Computed properties of Ni8N (Fm-3m)

The starting structure is a guess, made by putting other elements into another crystal's structure, and relaxing or resizing it with learned potentials.

How was it computed?
PBEsol: plane-wave DFT (VASP), gave the structure
HSE06: hybrid DFT (VASP), at the PBEsol geometry

Computing times, on virtual CPUs of a shared Intel Xeon server
Method | k-points | One run
PBEsol (VASP) | 8×8×8 | not given
rMS-RPBEl (VASP) | 8×8×8 | not given
LAK (VASP) | 8×8×8 | not given
HSE06 (VASP) | 5×5×5 | not given
PBEsol+DMFT (w2dynamics) | 10×10×10 | 15 min on 8 CPUs
One run is the wall time to compute the 9-atom cell from scratch, at fixed geometry with those k-points, plus any analysis of its bands, orbitals and charges, which differs between methods. DMFT's k-points and times are for primitive cells, which can have fewer atoms, and one run covers its bands and all the iterations of its loop.

The orbital moments come from the runs for the magnetic anisotropy, which add spin-orbit coupling to each method's collinear density on a finer k-mesh than the one listed (in the first method, 12×12×12), with the spins along a cube axis. The element is Ni. Such a moment is a mean over its atoms, is positive along an atom's spin, and counts only what lies near the atom, in a way that differs between programs. In tests, PBEsol's were about right for Ni, but 25 to 40% below the measured ones for Fe and Co. Bulk Ni8N was computed with parallel spins. At its relaxed geometry under PBEsol, the lower of two antiparallel starts ends about 25 meV per magnetic atom higher, and no other order was tried.

Where are the atoms?
The crystal is cubic (Fm-3m). Its primitive cell in JSON:
{"lattice_angstrom": [[3.5595, 2.5169, 2.5169], [3.5595, -2.5169, -2.5169], [-3.5595, 2.5169, -2.5169]], "species": ["N", "Ni", "Ni", "Ni", "Ni", "Ni", "Ni", "Ni", "Ni"], "fractional": [[0.0, 0.0, 0.0], [0.75, 0.25, 0.5], [0.25, 0.75, 0.5], [0.2573, 0.2573, 0.0], [0.7427, 0.7427, 0.0], [0.2573, 0.2573, 0.5147], [0.7427, 0.7427, 0.4853], [0.2573, 0.7427, 0.0], [0.7427, 0.2573, 0.0]]}

What is known of its stability?
At 0 K, PBEsol finds no imaginary vibration at the zone centre.

What does the calculation predict?
Method | Formation energy (eV/atom) | Spin moment per atom (μB) | Volume per atom (Å³) | Orbital moment of the most magnetic element (μB)
PBEsol | 0.014 | 0.25 | 10.02 | 0.021
HSE06 | n/a | 0.58 | n/a | n/a

It has no band gap in PBEsol, and the states at the Fermi level are mainly Ni d. Dynamical mean-field theory (PBEsol+DMFT in w2dynamics; U = 8.9 eV and J = 0.93 eV on Ni d; a static U of 6 eV on N p) describes the paramagnet at 600 K. Such results depend on U and J, and some true Mott insulators stay metals. The paramagnet is a Fermi liquid. It has a mass enhancement of 2.4 and no large unscreened d moment.

What has been measured?
The measured lattice constant a is 7.25 Å (Neklyudov and Morozov, 2004; on deposited layers), while PBEsol gives 7.119 Å. The measured volume per atom is 10.59 Å³ (Neklyudov and Morozov, 2004; on deposited layers), while PBEsol gives 10.02 Å³.